Relaxed structures: CaY2SnO6

In CaY2SnO6, one Ca atom in 4 was replaced by Sc, Zn or In. All runs used one cell of 40 atoms, in which the atoms and the lattice relaxed.

CaY2SnO6 (R3), relaxed in r2SCAN:
{"group": "R3", "cell": {"a": 5.678, "c": 14.917}, "sites": [["Ca", "3a", 0, 0, 0.0006], ["O", "9b", 0.0051, 0.3704, 0.7797], ["O", "9b", 0.0554, 0.6689, 0.2729], ["Sn", "3a", 0, 0, 0.5116], ["Y", "3a", 0, 0, 0.219], ["Y", "3a", 0, 0, 0.7225]]}

CaY2SnO6 (R3), relaxed in PBEsol:
{"group": "R3", "cell": {"a": 5.661, "c": 14.84}, "sites": [["Ca", "3a", 0, 0, 0.0002], ["O", "9b", 0.008, 0.3711, 0.7794], ["O", "9b", 0.0553, 0.6701, 0.2735], ["Sn", "3a", 0, 0, 0.5111], ["Y", "3a", 0, 0, 0.2192], ["Y", "3a", 0, 0, 0.7223]]}

CaY2SnO6 (R3), relaxed in r2SCAN+SOC:
{"group": "R3", "cell": {"a": 5.678, "c": 14.916}, "sites": [["Ca", "3a", 0, 0, 0.0006], ["O", "9b", 0.0051, 0.3704, 0.7798], ["O", "9b", 0.0554, 0.6689, 0.2729], ["Sn", "3a", 0, 0, 0.5116], ["Y", "3a", 0, 0, 0.219], ["Y", "3a", 0, 0, 0.7225]]}

CaY2SnO6 (R3), relaxed in HISS:
{"group": "R3", "cell": {"a": 5.647, "c": 14.877}, "sites": [["Ca", "3a", 0, 0, 0.0005], ["O", "9b", 0.0028, 0.3692, 0.7805], ["O", "9b", 0.0568, 0.6695, 0.2726], ["Sn", "3a", 0, 0, 0.512], ["Y", "3a", 0, 0, 0.2181], ["Y", "3a", 0, 0, 0.7218]]}

Sc substituting for Ca in CaY2SnO6 (R3), 1 in 4, relaxed in r2SCAN:
{"group": "R3", "cell": {"a": 11.354, "c": 14.817}, "sites": [["Ca", "9b", 0.0017, 0.5011, 0.9996], ["O", "9b", 0.0013, 0.6392, 0.3952], ["O", "9b", 0.0059, 0.3191, 0.2191], ["O", "9b", 0.0064, 0.8185, 0.2215], ["O", "9b", 0.0131, 0.8598, 0.8908], ["O", "9b", 0.0286, 0.198, 0.7279], ["O", "9b", 0.1422, 0.0047, 0.3926], ["O", "9b", 0.1709, 0.1536, 0.5529], ["O", "9b", 0.1755, 0.0238, 0.056], ["Sc", "3a", 0, 0, 0.9952], ["Sn", "3a", 0, 0, 0.4885], ["Sn", "9b", 0.0009, 0.502, 0.4925], ["Y", "3a", 0, 0, 0.2767], ["Y", "3a", 0, 0, 0.7777], ["Y", "9b", 0.0029, 0.5015, 0.7793], ["Y", "9b", 0.1667, 0.3334, 0.6112]]}

Sc substituting for Ca in CaY2SnO6 (R3), 1 in 4, relaxed in PBEsol:
{"group": "R3", "cell": {"a": 11.312, "c": 14.761}, "sites": [["Ca", "9b", 0.0017, 0.5012, 0], ["O", "9b", 0.0005, 0.6391, 0.3945], ["O", "9b", 0.0072, 0.3202, 0.2194], ["O", "9b", 0.0077, 0.8196, 0.2219], ["O", "9b", 0.0118, 0.8599, 0.8908], ["O", "9b", 0.0285, 0.1972, 0.7273], ["O", "9b", 0.1431, 0.0054, 0.3919], ["O", "9b", 0.173, 0.1553, 0.5532], ["O", "9b", 0.1752, 0.0231, 0.0553], ["Sc", "3a", 0, 0, 0.9951], ["Sn", "3a", 0, 0, 0.4893], ["Sn", "9b", 0.0008, 0.502, 0.4928], ["Y", "3a", 0, 0, 0.2772], ["Y", "3a", 0, 0, 0.7777], ["Y", "9b", 0.003, 0.5014, 0.7794], ["Y", "9b", 0.1668, 0.8332, 0.6115]]}

Sc substituting for Ca in CaY2SnO6 (R3), 1 in 4, relaxed in r2SCAN+SOC:
{"group": "R3", "cell": {"a": 11.355, "c": 14.81}, "sites": [["Ca", "9b", 0.0017, 0.5011, 0.9995], ["O", "9b", 0.0014, 0.6392, 0.3952], ["O", "9b", 0.006, 0.3192, 0.2191], ["O", "9b", 0.0064, 0.8186, 0.2215], ["O", "9b", 0.0131, 0.8598, 0.8909], ["O", "9b", 0.0286, 0.198, 0.728], ["O", "9b", 0.1422, 0.0046, 0.3925], ["O", "9b", 0.1707, 0.1535, 0.5529], ["O", "9b", 0.1755, 0.0239, 0.056], ["Sc", "3a", 0, 0, 0.9952], ["Sn", "3a", 0, 0, 0.4885], ["Sn", "9b", 0.0009, 0.502, 0.4925], ["Y", "3a", 0, 0, 0.2766], ["Y", "3a", 0, 0, 0.7776], ["Y", "9b", 0.0029, 0.5016, 0.7792], ["Y", "9b", 0.1667, 0.8333, 0.6112]]}

Sc substituting for Ca in CaY2SnO6 (R3), 1 in 4, relaxed in HSE06:
{"group": "R3", "cell": {"a": 11.332, "c": 14.821}, "sites": [["Ca", "9b", 0.0019, 0.5013, 0.9998], ["O", "9b", 0.0008, 0.6385, 0.3953], ["O", "9b", 0.0056, 0.3194, 0.2184], ["O", "9b", 0.0057, 0.8186, 0.2212], ["O", "9b", 0.0127, 0.8593, 0.8907], ["O", "9b", 0.029, 0.1977, 0.728], ["O", "9b", 0.1425, 0.0055, 0.3926], ["O", "9b", 0.17, 0.1538, 0.5525], ["O", "9b", 0.1755, 0.0231, 0.0556], ["Sc", "3a", 0, 0, 0.9953], ["Sn", "3a", 0, 0, 0.4883], ["Sn", "9b", 0.0013, 0.5022, 0.4925], ["Y", "3a", 0, 0, 0.2773], ["Y", "3a", 0, 0, 0.7781], ["Y", "9b", 0.003, 0.5018, 0.7798], ["Y", "9b", 0.1665, 0.3334, 0.6119]]}

Zn substituting for Ca in CaY2SnO6 (R3), 1 in 4, relaxed in r2SCAN:
{"group": "R3", "cell": {"a": 11.293, "c": 14.923}, "sites": [["Ca", "9b", 0.1667, 0.8311, 0.3312], ["O", "9b", 0.0032, 0.3153, 0.2189], ["O", "9b", 0.004, 0.8183, 0.2199], ["O", "9b", 0.0189, 0.8521, 0.8855], ["O", "9b", 0.0289, 0.693, 0.7257], ["O", "9b", 0.0291, 0.1982, 0.7275], ["O", "9b", 0.1404, 0.0003, 0.3933], ["O", "9b", 0.1696, 0.1548, 0.5521], ["O", "9b", 0.1778, 0.4873, 0.7256], ["Sn", "3a", 0, 0, 0.4888], ["Sn", "9b", 0.1667, 0.831, 0.821], ["Y", "3a", 0, 0, 0.2782], ["Y", "3a", 0, 0, 0.7879], ["Y", "9b", 0.1665, 0.8331, 0.113], ["Y", "9b", 0.1702, 0.3416, 0.61], ["Zn", "3a", 0, 0, 0.0277]]}

Zn substituting for Ca in CaY2SnO6 (R3), 1 in 4, relaxed in PBEsol:
{"group": "R3", "cell": {"a": 11.258, "c": 14.85}, "sites": [["Ca", "9b", 0.1668, 0.8312, 0.3317], ["O", "9b", 0.0047, 0.3168, 0.2192], ["O", "9b", 0.0054, 0.8193, 0.2203], ["O", "9b", 0.0183, 0.853, 0.8863], ["O", "9b", 0.0287, 0.6926, 0.7252], ["O", "9b", 0.0291, 0.1974, 0.7269], ["O", "9b", 0.1412, 0.0011, 0.3926], ["O", "9b", 0.1711, 0.1561, 0.5523], ["O", "9b", 0.177, 0.4871, 0.725], ["Sn", "3a", 0, 0, 0.4891], ["Sn", "9b", 0.1669, 0.8311, 0.8216], ["Y", "3a", 0, 0, 0.2781], ["Y", "3a", 0, 0, 0.7877], ["Y", "9b", 0.0001, 0.5003, 0.7795], ["Y", "9b", 0.1703, 0.3415, 0.6103], ["Zn", "3a", 0, 0, 0.026]]}

Zn substituting for Ca in CaY2SnO6 (R3), 1 in 4, relaxed in r2SCAN+SOC:
{"group": "R3", "cell": {"a": 11.292, "c": 14.922}, "sites": [["Ca", "9b", 0.1667, 0.831, 0.3312], ["O", "9b", 0.0032, 0.3153, 0.2189], ["O", "9b", 0.004, 0.8184, 0.2199], ["O", "9b", 0.019, 0.8521, 0.8856], ["O", "9b", 0.029, 0.693, 0.7257], ["O", "9b", 0.0291, 0.1982, 0.7275], ["O", "9b", 0.1404, 0.0003, 0.3933], ["O", "9b", 0.1696, 0.1548, 0.5521], ["O", "9b", 0.1778, 0.4873, 0.7256], ["Sn", "3a", 0, 0, 0.4888], ["Sn", "9b", 0.1667, 0.831, 0.821], ["Y", "3a", 0, 0, 0.2782], ["Y", "3a", 0, 0, 0.788], ["Y", "9b", 0.1665, 0.8331, 0.1129], ["Y", "9b", 0.1702, 0.3416, 0.61], ["Zn", "3a", 0, 0, 0.0277]]}

Zn substituting for Ca in CaY2SnO6 (R3), 1 in 4, relaxed in HSE06:
{"group": "R3", "cell": {"a": 11.268, "c": 15.005}, "sites": [["Ca", "9b", 0.1665, 0.8305, 0.3319], ["O", "9b", 0.0019, 0.3154, 0.2182], ["O", "9b", 0.0037, 0.8198, 0.2188], ["O", "9b", 0.0164, 0.8483, 0.8824], ["O", "9b", 0.0301, 0.1983, 0.7269], ["O", "9b", 0.0302, 0.6915, 0.7248], ["O", "9b", 0.1404, 0.0004, 0.3938], ["O", "9b", 0.1692, 0.155, 0.5518], ["O", "9b", 0.1761, 0.4866, 0.7258], ["Sn", "3a", 0, 0, 0.4889], ["Sn", "9b", 0.1664, 0.8305, 0.8202], ["Y", "3a", 0, 0, 0.2801], ["Y", "3a", 0, 0, 0.7888], ["Y", "9b", 0.1671, 0.3342, 0.1148], ["Y", "9b", 0.1702, 0.3419, 0.6108], ["Zn", "3a", 0, 0, 0.0355]]}

Zn substituting for Ca in CaY2SnO6 (R3), 1 in 4, relaxed in HISS:
{"group": "R3", "cell": {"a": 11.232, "c": 14.922}, "sites": [["Ca", "9b", 0.1664, 0.8306, 0.3314], ["O", "9b", 0.0001, 0.1398, 0.3941], ["O", "9b", 0.0013, 0.3142, 0.2181], ["O", "9b", 0.003, 0.8186, 0.2188], ["O", "9b", 0.0178, 0.8491, 0.8828], ["O", "9b", 0.0301, 0.1992, 0.7274], ["O", "9b", 0.0303, 0.6925, 0.7254], ["O", "9b", 0.1685, 0.1539, 0.5516], ["O", "9b", 0.1775, 0.487, 0.7261], ["Sn", "3a", 0, 0, 0.4887], ["Sn", "9b", 0.1664, 0.8305, 0.8203], ["Y", "3a", 0, 0, 0.2797], ["Y", "3a", 0, 0, 0.7886], ["Y", "9b", 0.1668, 0.3339, 0.1144], ["Y", "9b", 0.1701, 0.3418, 0.6107], ["Zn", "3a", 0, 0, 0.0336]]}

In substituting for Ca in CaY2SnO6 (R3), 1 in 4, relaxed in r2SCAN:
{"group": "R3", "cell": {"a": 11.371, "c": 14.921}, "sites": [["Ca", "9b", 0.0006, 0.5003, 0.9996], ["In", "3a", 0, 0, 0.9999], ["O", "9b", 0.0046, 0.3188, 0.2196], ["O", "9b", 0.0049, 0.8187, 0.2205], ["O", "9b", 0.0154, 0.8534, 0.888], ["O", "9b", 0.0279, 0.6935, 0.7268], ["O", "9b", 0.0285, 0.1947, 0.727], ["O", "9b", 0.1408, 0.0024, 0.3933], ["O", "9b", 0.1692, 0.1517, 0.5529], ["O", "9b", 0.171, 0.4788, 0.7263], ["Sn", "3a", 0, 0, 0.4879], ["Sn", "9b", 0.1665, 0.8327, 0.8232], ["Y", "3a", 0, 0, 0.277], ["Y", "3a", 0, 0, 0.7809], ["Y", "9b", 0.0007, 0.5005, 0.2777], ["Y", "9b", 0.1656, 0.8322, 0.1143]]}

In substituting for Ca in CaY2SnO6 (R3), 1 in 4, relaxed in PBEsol:
{"group": "R3", "cell": {"a": 11.337, "c": 14.844}, "sites": [["Ca", "9b", 0.0009, 0.5005, 0.0001], ["In", "3a", 0, 0, 0.999], ["O", "9b", 0.0065, 0.3204, 0.2199], ["O", "9b", 0.0067, 0.82, 0.221], ["O", "9b", 0.0138, 0.8542, 0.8884], ["O", "9b", 0.0279, 0.693, 0.7263], ["O", "9b", 0.0283, 0.1944, 0.7264], ["O", "9b", 0.1416, 0.0033, 0.3927], ["O", "9b", 0.1707, 0.1531, 0.5533], ["O", "9b", 0.1709, 0.4798, 0.7255], ["Sn", "3a", 0, 0, 0.4885], ["Sn", "9b", 0.1666, 0.8327, 0.824], ["Y", "3a", 0, 0, 0.2772], ["Y", "3a", 0, 0, 0.78], ["Y", "9b", 0, 0.5013, 0.7809], ["Y", "9b", 0.0009, 0.5005, 0.2779]]}

In substituting for Ca in CaY2SnO6 (R3), 1 in 4, relaxed in r2SCAN+SOC:
{"group": "R3", "cell": {"a": 11.37, "c": 14.926}, "sites": [["Ca", "9b", 0.0004, 0.5003, 0.9996], ["In", "3a", 0, 0, 0.0007], ["O", "9b", 0.0043, 0.3185, 0.2197], ["O", "9b", 0.0046, 0.8186, 0.2204], ["O", "9b", 0.0153, 0.8526, 0.8876], ["O", "9b", 0.0281, 0.6934, 0.7267], ["O", "9b", 0.0284, 0.1946, 0.7271], ["O", "9b", 0.1407, 0.0022, 0.3934], ["O", "9b", 0.1693, 0.1517, 0.553], ["O", "9b", 0.1701, 0.4781, 0.7263], ["Sn", "3a", 0, 0, 0.4881], ["Sn", "9b", 0.1666, 0.8326, 0.823], ["Y", "3a", 0, 0, 0.2772], ["Y", "3a", 0, 0, 0.7813], ["Y", "9b", 0.0006, 0.5003, 0.2776], ["Y", "9b", 0.1657, 0.832, 0.1144]]}

In substituting for Ca in CaY2SnO6 (R3), 1 in 4, relaxed in HSE06:
{"group": "R3", "cell": {"a": 11.345, "c": 14.944}, "sites": [["Ca", "9b", 0.0004, 0.5002, 0], ["In", "3a", 0, 0, 0.0017], ["O", "9b", 0.0038, 0.3189, 0.219], ["O", "9b", 0.0039, 0.8189, 0.2199], ["O", "9b", 0.0153, 0.8513, 0.887], ["O", "9b", 0.0287, 0.693, 0.7266], ["O", "9b", 0.0291, 0.1942, 0.727], ["O", "9b", 0.1411, 0.0032, 0.3934], ["O", "9b", 0.1686, 0.1521, 0.5524], ["O", "9b", 0.1694, 0.4777, 0.7265], ["Sn", "3a", 0, 0, 0.4877], ["Sn", "9b", 0.1666, 0.8327, 0.8226], ["Y", "3a", 0, 0, 0.2778], ["Y", "3a", 0, 0, 0.7825], ["Y", "9b", 0.0004, 0.5004, 0.2784], ["Y", "9b", 0.1655, 0.8319, 0.1152]]}
